Computed properties of TlHF2 (R-3m)

TlHF2 was built from CsHF2 (R-3m) by replacing Cs by Tl.

We optimised the atoms and lattice with plane-wave PBEsol in Quantum ESPRESSO, keeping the symmetry. For comparison we relaxed it with the hybrid HSE06 (VASP), the machine-learned potential SevenNet-0 and r2SCAN (VASP).

Computing times, on virtual CPUs of a shared Intel Xeon server
Method | k-points | One run
PBEsol (Quantum ESPRESSO) | 8×8×6 | 1.9 min on 1 CPU
r2SCAN (VASP) | 8×8×6 | not given
LC-ωPBE (VASP) | 4×4×3 | not given
HSE06 (VASP) | 4×4×3 | not given
RPA@r2SCAN (VASP) | n/a | not given
SevenNet-0 | n/a | under 1 s on 1 CPU
One run is the wall time to compute the 4-atom cell from scratch, at fixed geometry with those k-points, plus any analysis of its bands, orbitals and charges, which differs between methods. Semilocal runs correct the energies, forces and stresses of LC-ωPBE (VASP) and HSE06 (VASP) for a coarse k-mesh, and a single run's time leaves them out. The RPA's time for a cell covers about twenty starts of its program, on the primitive cell and several k-meshes, which count as one run.

Spin-orbit coupling is left out of the properties listed below, though the crystal holds Tl. The HSE06 k-mesh is coarse, which can put its gap about 0.05 eV off.

The crystal is trigonal (R-3m). Its primitive cell in extended XYZ format, in Å:
4
Lattice="2.1165 -3.6657 -0.0001 4.2329 -0.0001 -0.0001 -2.1166 1.222 4.9403" pbc="T T T"
H 2.116 -1.222 2.47
F 2.116 -1.222 1.323
F 2.116 -1.222 3.617
Tl 0 0 0

Tl has 6 F at 2.78 Å.

Property | PBEsol | HSE06 | SevenNet-0 | r2SCAN
Band gap (eV) | 3.73 | 5.04 | n/a | 4.02
Formation energy (eV/atom) | −1.726 | −1.788 | −1.746 | −1.811
Volume per atom (Å³) | 19.16 | 20.26 | 19.96 | 19.26
Mean static permittivity | 12.3 | n/a | n/a | n/a
Bulk modulus (GPa) | 25 | 21 | 20 | n/a
Harmonic-mean electron mass (m_e) | 0.590 | 0.593 | n/a | 0.581

In PBEsol the gap is indirect; the valence edge is mainly Tl s and F p; the conduction edge is mainly Tl p. LC-ωPBE typically makes a semiconductor's gap 4.5 eV too wide. The hybrid LC-ωPBE in the program VASP disagrees on the band gap, giving 9.98 eV. LDA in the program GPAW disagrees on the volume per atom, giving 17.53 Å³.

At 0 K, PBEsol finds no imaginary vibration at the zone centre, though N12 in the program VASP finds it unstable, with imaginary vibration at the zone centre (down to 28i cm⁻¹). The RPA's numerical error is about 5 meV per atom in a crystal with a clear gap and 15 in one without, or at times three times that, so it doesn't resolve smaller differences. In RPA@r2SCAN (VASP), at the PBEsol geometry and so with some strain energy, this crystal's formation energy from the elements is −1.711 eV/atom.